Relaxed structures: La3CrAlS7

One point defect at a time was put into La3CrAlS7: S vacancy (site 2 of 3); La vacancy; S interstitial. The perfect cell has 24 atoms. Its lattice was held, and the atoms relaxed.

La3CrAlS7 (P63), spin-polarized, relaxed in r2SCAN:
{"group": "P6_3", "cell": {"a": 10.24, "c": 6.057}, "sites": [["Al", "2b", "1/3", "2/3", 0.4185], ["Cr", "2a", 0, 0, 0.2849], ["La", "6c", 0.1373, 0.374, 0.9984], ["S", "2b", "1/3", "2/3", 0.7839], ["S", "6c", 0.0847, 0.2283, 0.5368], ["S", "6c", 0.1029, 0.5847, 0.2734]]}

La3CrAlS7 (P63), spin-polarized, relaxed in PBEsol:
{"group": "P6_3", "cell": {"a": 10.119, "c": 5.901}, "sites": [["Al", "2b", "1/3", "2/3", 0.5798], ["Cr", "2a", 0, 0, 0.2206], ["La", "6c", 0.1378, 0.7652, 0.9989], ["S", "2b", "1/3", "2/3", 0.2059], ["S", "6c", 0.0839, 0.8578, 0.47], ["S", "6c", 0.099, 0.5159, 0.7247]]}

La3CrAlS7 (P63), spin-polarized, relaxed in r2SCAN+rVV10:
{"group": "P6_3", "cell": {"a": 10.203, "c": 6.008}, "sites": [["Al", "2b", "1/3", "2/3", 0.5797], ["Cr", "2a", 0, 0, 0.2196], ["La", "6c", 0.1379, 0.7641, 0.9997], ["S", "2b", "1/3", "2/3", 0.2125], ["S", "6c", 0.0852, 0.8556, 0.4682], ["S", "6c", 0.1015, 0.5183, 0.7239]]}

La3CrAlS7 (P63), spin-polarized, relaxed in r2SCANh:
{"group": "P6_3", "cell": {"a": 10.246, "c": 6.039}, "sites": [["Al", "2b", "1/3", "2/3", 0.4195], ["Cr", "2a", 0, 0, 0.2832], ["La", "6c", 0.1364, 0.3739, 0.9998], ["S", "2b", "1/3", "2/3", 0.7853], ["S", "6c", 0.0844, 0.2291, 0.5346], ["S", "6c", 0.1036, 0.5856, 0.2739]]}

A neutral S vacancy (site 2 of 3) in La3CrAlS7 (P63), 24-atom cell, spin-polarized, relaxed in r2SCAN:
23
Lattice="0 0 6.0569 10.2404 0 0 -5.1202 8.8684 0" pbc="T T T"
La -2.53 6.793 0.002
La 1.958 7.636 0.01
Al 5.132 2.943 0.504
Cr 10.225 0.002 1.299
S -0.019 5.892 1.29
S 5.505 0.9 1.411
S 3.192 3.69 1.379
S 6.723 4.273 1.382
S 0.263 1.997 2.79
S -3.574 7.593 2.805
La 3.113 1.213 3.036
La 4.627 5.555 3.039
La 7.641 2.115 3.055
Al -0.013 5.91 3.501
S 5.128 2.965 4.345
Cr -5.118 8.864 4.346
S -1.598 4.597 4.405
S 1.952 5.233 4.357
S -0.326 7.959 4.371
S 2.008 0.79 5.826
S 8.625 1.229 5.841
S 4.766 6.863 5.855
La 0.53 3.283 6.04

A neutral S vacancy (site 2 of 3) in La3CrAlS7 (P63), 24-atom cell, spin-polarized, relaxed in PBEsol:
23
Lattice="0 0 5.9009 10.1189 0 0 -5.0594 8.7632 0" pbc="T T T"
Al 5.067 2.912 0.474
S -0.028 5.814 1.193
Cr 0.018 0.018 1.305
S 3.118 3.666 1.324
S 6.668 4.239 1.338
S 5.437 0.857 1.356
S 0.269 1.974 2.785
S -3.526 7.505 2.79
La 3.061 1.205 2.935
La 4.577 5.512 2.937
La 7.56 2.058 2.952
Al -0.022 5.838 3.399
S 5.069 2.933 4.165
S 1.956 5.165 4.231
S -0.329 7.898 4.248
Cr 0.029 0.002 4.285
S -1.615 4.515 4.274
S 1.972 0.77 5.736
S 8.535 1.203 5.743
S 4.706 6.796 5.755
La 0.509 3.235 5.856
La -2.511 6.713 5.883
La 1.939 7.54 5.9

A neutral S vacancy (site 2 of 3) in La3CrAlS7 (P63), 24-atom cell, spin-polarized, relaxed in r2SCAN+rVV10:
23
Lattice="0 0 6.0085 10.2026 0 0 -5.1013 8.8357 0" pbc="T T T"
La 1.954 7.599 0.014
Al 5.111 2.936 0.489
Cr 10.192 0.004 1.316
S -0.025 5.864 1.26
S 5.473 0.886 1.382
S 3.17 3.693 1.35
S 6.712 4.256 1.36
S 0.267 2.001 2.803
S -3.546 7.559 2.816
La 3.097 1.216 3
La 7.608 2.087 3.02
La 4.612 5.543 3.003
Al -0.016 5.889 3.465
S 5.108 2.956 4.287
S 1.951 5.206 4.308
S -0.312 7.945 4.323
Cr -5.098 8.83 4.338
S -1.608 4.577 4.354
S 2.01 0.789 5.812
S 8.585 1.227 5.823
S 4.749 6.828 5.834
La 0.52 3.269 5.976
La -2.519 6.772 5.999

A neutral S vacancy (site 2 of 3) in La3CrAlS7 (P63), 24-atom cell, spin-polarized, relaxed in r2SCANh:
23
Lattice="0 0 6.039 10.2457 0 0 -5.1228 8.873 0" pbc="T T T"
La -2.533 6.791 0
La 1.95 7.654 0.002
Al 5.135 2.94 0.494
S -0.016 5.896 1.276
Cr 5.092 8.869 1.322
S 5.5 0.9 1.403
S 3.198 3.683 1.369
S 6.721 4.272 1.375
S 0.269 2.007 2.754
S -3.564 7.595 2.761
La 3.116 1.213 3.021
La 7.653 2.118 3.024
La 4.623 5.561 3.007
Al -0.01 5.91 3.484
S 5.138 2.971 4.321
S 1.957 5.243 4.338
S -1.59 4.594 4.386
S -0.335 7.954 4.351
Cr 5.127 8.864 4.36
S 2.023 0.792 5.789
S 8.619 1.257 5.907
S 4.75 6.853 5.918
La 0.54 3.283 6.018

A neutral La vacancy in La3CrAlS7 (P63), 24-atom cell, spin-polarized, relaxed in r2SCAN:
23
Lattice="0 0 6.0569 10.2404 0 0 -5.1202 8.8684 0" pbc="T T T"
La 0.46 3.396 0.081
La -2.329 6.782 0.076
Al 5.118 2.937 0.602
Cr 5.045 8.834 1.205
S 0.048 5.885 1.33
S 5.452 0.92 1.448
S 3.144 3.677 1.419
S 6.714 4.275 1.45
S 0.238 1.893 2.715
S -3.621 7.687 2.692
S 3.39 8.187 2.748
La 3.196 1.227 3.112
La 4.568 5.549 3.051
La 7.489 2.04 3.171
Al 0.007 5.966 3.531
S 1.95 5.047 4.294
Cr 5.095 8.856 4.272
S 5.078 3.02 4.438
S -1.591 4.595 4.424
S -0.391 7.971 4.399
S 4.923 6.969 5.712
S 1.811 0.743 5.759
S 8.759 1.184 5.758

A neutral La vacancy in La3CrAlS7 (P63), 24-atom cell, spin-polarized, relaxed in r2SCAN+rVV10:
23
Lattice="0 0 6.0085 10.2026 0 0 -5.1013 8.8357 0" pbc="T T T"
La 0.427 3.378 0.077
La -2.318 6.771 0.066
Al 5.099 2.923 0.586
Cr 5.027 8.798 1.22
S 0.087 5.896 1.288
S 5.416 0.897 1.411
S 3.123 3.68 1.389
S 6.715 4.247 1.418
S 0.23 1.9 2.724
S -3.591 7.652 2.703
S 3.364 8.14 2.748
La 4.569 5.533 3.013
La 3.168 1.235 3.076
La 7.453 2.01 3.138
Al 0.023 5.956 3.489
S 1.952 4.999 4.25
Cr 5.07 8.82 4.265
S 5.056 3.012 4.38
S -1.598 4.592 4.361
S -0.357 7.965 4.361
S 1.808 0.749 5.742
S 8.696 1.168 5.742
S 4.897 6.921 5.7

A neutral S interstitial in La3CrAlS7 (P63), 24-atom cell, spin-polarized, relaxed in r2SCAN (doubtful: the result may have an error that comes from the set-up or the analysis):
25
Lattice="0 0 6.0569 10.2404 0 0 -5.1202 8.8684 0" pbc="T T T"
La 1.998 7.598 0.147
Al 5.136 3.006 0.373
Cr 0.238 0.096 1.143
S 5.457 0.971 1.187
S 3.246 3.79 1.294
S 6.774 4.249 1.274
S -0.018 5.829 1.29
S -3.367 7.621 2.585
S 3.709 8.078 2.617
La 3.207 1.256 2.924
S 0.446 2.094 2.854
La 7.749 2.08 2.893
La 4.822 5.452 3.039
Al 0.022 5.86 3.501
S 1.739 8.265 3.468
S 5.233 2.896 4.228
Cr 0.18 0.044 4.252
S -1.601 4.548 4.347
S 1.99 5.179 4.365
S -0.493 7.88 4.426
S 4.908 6.896 5.625
S 2.058 0.797 5.719
S 8.761 1.28 5.915
La 0.583 3.317 5.975
La -2.483 6.715 6.052

A neutral S interstitial in La3CrAlS7 (P63), 24-atom cell, spin-polarized, relaxed in PBEsol (doubtful: the result may have an error that comes from the set-up or the analysis):
25
Lattice="0 0 5.9009 10.1189 0 0 -5.0594 8.7632 0" pbc="T T T"
La -2.461 6.658 0.009
La 1.99 7.494 0.173
Al 5.073 3.004 0.372
Cr 0.224 0.075 1.099
S 5.408 0.955 1.151
S -0.031 5.752 1.218
S 3.172 3.779 1.275
S 6.734 4.222 1.262
S -3.355 7.56 2.627
S 3.711 8.04 2.592
S 0.418 2.009 2.662
La 3.156 1.271 2.843
La 7.645 2.016 2.847
La 4.768 5.429 2.966
S 1.665 8.11 3.342
Al 0.045 5.792 3.422
Cr 0.2 0.039 4.139
S 5.173 2.875 4.08
S -1.586 4.473 4.249
S 2.015 5.084 4.268
S -0.494 7.832 4.31
S 2.022 0.777 5.583
S 8.684 1.186 5.6
S 4.853 6.853 5.574
La 0.549 3.257 5.83

A neutral S interstitial in La3CrAlS7 (P63), 24-atom cell, spin-polarized, relaxed in r2SCAN+rVV10 (doubtful: the result may have an error that comes from the set-up or the analysis):
25
Lattice="0 0 6.0085 10.2026 0 0 -5.1013 8.8357 0" pbc="T T T"
La 2.001 7.551 0.163
Al 5.118 3 0.361
Cr 0.242 0.103 1.155
S 5.435 0.96 1.162
S 6.767 4.231 1.249
S 3.226 3.795 1.269
S -0.03 5.804 1.264
S -3.341 7.588 2.596
S 3.698 8.049 2.605
La 3.19 1.261 2.886
S 0.444 2.102 2.855
La 7.72 2.063 2.867
La 4.818 5.437 3.003
S 1.709 8.229 3.447
Al 0.019 5.836 3.467
Cr 0.178 0.04 4.239
S 5.215 2.88 4.174
S -1.613 4.535 4.303
S 1.991 5.153 4.316
S -0.484 7.869 4.38
S 4.887 6.851 5.597
S 2.065 0.799 5.705
S 8.721 1.269 5.866
La 0.573 3.302 5.918
La -2.478 6.7 5.994

A neutral S interstitial in La3CrAlS7 (P63), 24-atom cell, spin-polarized, relaxed in r2SCANh (doubtful: the result may have an error that comes from the set-up or the analysis):
25
Lattice="0 0 6.039 10.2457 0 0 -5.1228 8.873 0" pbc="T T T"
La 1.99 7.609 0.132
Al 5.131 3.001 0.365
Cr 0.235 0.116 1.163
S 5.457 0.975 1.182
S 3.242 3.781 1.286
S 6.77 4.247 1.253
S -0.021 5.837 1.272
S -3.366 7.608 2.568
S 3.726 8.048 2.622
La 3.207 1.237 2.908
S 0.454 2.115 2.921
La 7.76 2.1 2.869
La 4.83 5.43 3.025
S 1.778 8.28 3.418
Al 0.013 5.876 3.481
S 5.234 2.877 4.207
Cr 0.176 0.041 4.27
S -1.606 4.56 4.323
S 1.983 5.205 4.342
S -0.485 7.89 4.412
S 4.901 6.87 5.589
S 2.065 0.797 5.74
S 8.753 1.303 5.95
La 0.592 3.328 5.939
La -2.495 6.721 6.016
